Relaxed structures: Cu2ZnGeS4

In Cu2ZnGeS4, one S atom in 16 was replaced by O or Sn. All runs used one cell of 32 atoms, in which the atoms and the lattice relaxed.

O substituting for S in Cu2ZnGeS4 (I-42m), 1 in 16, relaxed in r2SCAN:
32
Lattice="5.2323 -5.2323 0.0096 -5.2479 -5.2479 0 -0.0018 5.2497 -10.532" pbc="T T T"
Zn -0.017 0.017 -10.454
Ge -2.593 2.593 -10.489
S 1.328 -3.917 -9.156
S 3.917 -1.328 -9.156
S -1.423 -1.336 -9.142
S 1.336 1.423 -9.142
Cu -0.023 -2.61 -7.903
Cu 2.61 0.023 -7.903
Cu -2.707 -0.043 -7.786
Cu 0.043 2.707 -7.786
S -1.258 -3.99 -6.608
S 1.266 -1.266 -6.61
S -1.274 1.274 -6.614
O -4.069 -1.179 -6.37
Ge 0.088 -5.336 -5.372
Zn -2.777 -2.471 -5.439
Ge -0.005 0.005 -5.268
Zn 2.611 -2.611 -5.247
S -1.223 -6.523 -3.968
S 1.275 -4.025 -3.968
S -3.952 -3.932 -3.992
S -1.316 -1.296 -3.992
Cu -2.602 -5.229 -2.699
Cu -0.019 -2.646 -2.699
Cu 0.02 -7.861 -2.612
Cu 2.613 -5.267 -2.612
S 1.354 -1.354 -1.407
S 1.348 -6.596 -1.263
S -1.336 -3.912 -1.336
S 3.892 -3.892 -1.343
Ge 2.611 -2.611 -0.01
Zn 0.016 -0.016 -0.026

O substituting for S in Cu2ZnGeS4 (I-42m), 1 in 16, relaxed in PBEsol:
32
Lattice="5.2122 -5.2122 0.0109 -5.2229 -5.2229 0 -0.0056 5.2285 -10.4206" pbc="T T T"
Ge -2.581 2.581 -10.373
Zn -0.021 0.021 -10.336
S 1.314 -3.912 -9.035
S -1.419 -1.312 -9.022
S 3.912 -1.314 -9.035
S 1.312 1.419 -9.022
Cu -0.025 -2.59 -7.827
Cu 2.59 0.025 -7.827
Cu -2.718 -0.051 -7.681
Cu 0.051 2.718 -7.681
S -1.265 -3.958 -6.559
S 1.27 -1.27 -6.556
S -1.275 1.275 -6.565
O -4.039 -1.184 -6.342
Zn -2.754 -2.468 -5.386
Ge 0.089 -5.311 -5.323
Zn 2.604 -2.604 -5.195
Ge -0.006 0.006 -5.21
S -1.22 -6.503 -3.908
S 1.28 -4.003 -3.908
S -3.921 -3.902 -3.93
S -1.321 -1.302 -3.93
Cu -2.588 -5.207 -2.674
Cu -0.016 -2.635 -2.674
Cu 0.025 -7.825 -2.581
Cu 2.602 -5.248 -2.581
S 1.343 -1.343 -1.417
S 1.336 -6.558 -1.258
S -1.319 -3.904 -1.342
S 3.889 -3.889 -1.347
Ge 2.604 -2.604 -0.01
Zn 0.02 -0.02 -0.026

O substituting for S in Cu2ZnGeS4 (I-42m), 1 in 16, relaxed in r2SCAN+rVV10:
32
Lattice="5.2126 -5.2126 0.01 -5.2269 -5.2269 0 -0.003 5.2298 -10.478" pbc="T T T"
Zn -0.019 0.019 -10.391
Ge -2.58 2.58 -10.43
S 1.325 -3.909 -9.103
S -1.426 -1.323 -9.088
S 3.909 -1.325 -9.103
S 1.323 1.426 -9.088
Cu -0.021 -2.595 -7.872
Cu 2.595 0.021 -7.872
Cu -2.727 -0.069 -7.715
Cu 0.069 2.727 -7.715
S -1.256 -3.971 -6.583
S 1.263 -1.263 -6.579
S -1.268 1.268 -6.594
O -4.054 -1.173 -6.348
Zn -2.761 -2.466 -5.422
Ge 0.083 -5.31 -5.344
Zn 2.604 -2.604 -5.228
Ge -0.007 0.007 -5.244
S -3.932 -3.911 -3.973
S -1.316 -1.295 -3.973
S -1.217 -6.502 -3.947
S 1.275 -4.01 -3.947
Cu -2.591 -5.208 -2.69
Cu -0.019 -2.636 -2.69
Cu 0.025 -7.829 -2.595
Cu 2.602 -5.252 -2.595
S 1.348 -1.348 -1.407
S -1.328 -3.899 -1.333
S 3.88 -3.88 -1.34
S 1.341 -6.568 -1.249
Ge 2.601 -2.601 -0.011
Zn 0.018 -0.018 -0.026

Sn substituting for S in Cu2ZnGeS4 (I-42m), 1 in 16, relaxed in r2SCAN:
32
Lattice="5.3736 -5.3736 -0.0201 -5.2495 -5.2495 0 -0.0419 5.2914 -10.7525" pbc="T T T"
Zn 0.079 -5.328 -10.71
S 1.444 -3.945 -9.386
S -1.23 -1.397 -9.445
S 3.945 -1.444 -9.386
S 1.397 1.23 -9.445
Cu -2.336 0.238 -8.311
Cu -0.238 2.336 -8.311
Cu 0.04 -2.708 -8.032
Cu 2.708 -0.04 -8.032
Sn -3.833 -1.417 -7.022
S -1.205 -4.045 -6.66
S 1.284 -1.284 -6.724
S -1.325 1.325 -6.641
Ge 0.128 -5.377 -5.371
Zn -2.506 -2.743 -5.275
Zn 2.617 -2.617 -5.291
Ge 0.027 -0.027 -5.329
S -1.268 -6.544 -3.959
S 1.294 -3.981 -3.959
S -4.008 -3.985 -3.941
S -1.264 -1.241 -3.941
Cu 0.022 -7.974 -2.737
Cu -2.628 -5.268 -2.651
Cu 2.724 -5.272 -2.737
Cu 0.019 -2.622 -2.651
S 1.421 -6.67 -1.489
S -1.367 -3.883 -1.351
S 3.988 -3.988 -1.32
S 1.372 -1.372 -1.29
Ge 2.679 -7.929 -0.076
Zn 0.063 -5.313 -0.146
Ge 2.686 -2.686 -0.01

Sn substituting for S in Cu2ZnGeS4 (I-42m), 1 in 16, relaxed in PBEsol:
32
Lattice="5.3369 -5.3369 -0.0246 -5.2264 -5.2264 0 -0.0305 5.2569 -10.6553" pbc="T T T"
Zn 0.079 -5.306 -10.606
S 1.432 -3.949 -9.266
S -1.198 -1.394 -9.348
S 3.949 -1.432 -9.266
S 1.394 1.198 -9.348
Cu -2.281 0.236 -8.249
Cu -0.236 2.281 -8.249
Cu 0.045 -2.702 -7.961
Cu 2.702 -0.045 -7.961
Sn -3.801 -1.426 -7.009
S 1.289 -1.289 -6.694
S -1.214 -4.013 -6.621
S -1.325 1.325 -6.575
Ge 0.131 -5.357 -5.33
Ge 0.031 -0.031 -5.287
Zn -2.487 -2.74 -5.209
Zn 2.599 -2.599 -5.249
S -1.281 -6.509 -3.914
S -3.989 -3.949 -3.889
S 1.283 -3.945 -3.914
S -1.277 -1.238 -3.889
Cu 0.003 -7.926 -2.714
Cu 2.7 -5.229 -2.714
Cu -2.621 -5.232 -2.625
Cu 0.005 -2.605 -2.625
S 1.388 -6.614 -1.514
S -1.359 -3.867 -1.351
S 3.974 -3.974 -1.327
S 1.348 -1.348 -1.305
Zn 0.054 -5.281 -0.155
Ge 2.644 -7.87 -0.07
Ge 2.666 -2.666 -0.014

Sn substituting for S in Cu2ZnGeS4 (I-42m), 1 in 16, relaxed in r2SCAN+rVV10:
32
Lattice="5.3516 -5.3516 -0.021 -5.2255 -5.2255 0 -0.042 5.2675 -10.7074" pbc="T T T"
Zn 0.082 -5.308 -10.664
Ge -2.592 -2.633 -10.716
S -1.216 -1.391 -9.405
S 1.391 1.216 -9.405
S 1.439 -3.931 -9.341
S 3.931 -1.439 -9.341
Cu -2.313 0.239 -8.28
Cu -0.239 2.313 -8.28
Cu 0.041 -2.7 -8
Cu 2.7 -0.041 -8
Sn -3.812 -1.413 -7.003
S 1.28 -1.28 -6.701
S -1.199 -4.027 -6.632
S -1.324 1.324 -6.606
Ge 0.134 -5.359 -5.351
Zn 2.605 -2.605 -5.273
Ge 0.027 -0.027 -5.307
Zn -2.495 -2.731 -5.25
S -1.263 -6.514 -3.942
S -3.989 -3.963 -3.922
S 1.288 -3.962 -3.942
S -1.262 -1.236 -3.922
Cu 0.018 -7.941 -2.728
Cu 2.716 -5.243 -2.728
Cu -2.616 -5.243 -2.639
Cu 0.018 -2.609 -2.639
S 1.415 -6.64 -1.491
S 3.976 -3.976 -1.313
S -1.362 -3.864 -1.344
S 1.365 -1.365 -1.286
Zn 0.064 -5.289 -0.152
Ge 2.665 -7.891 -0.075
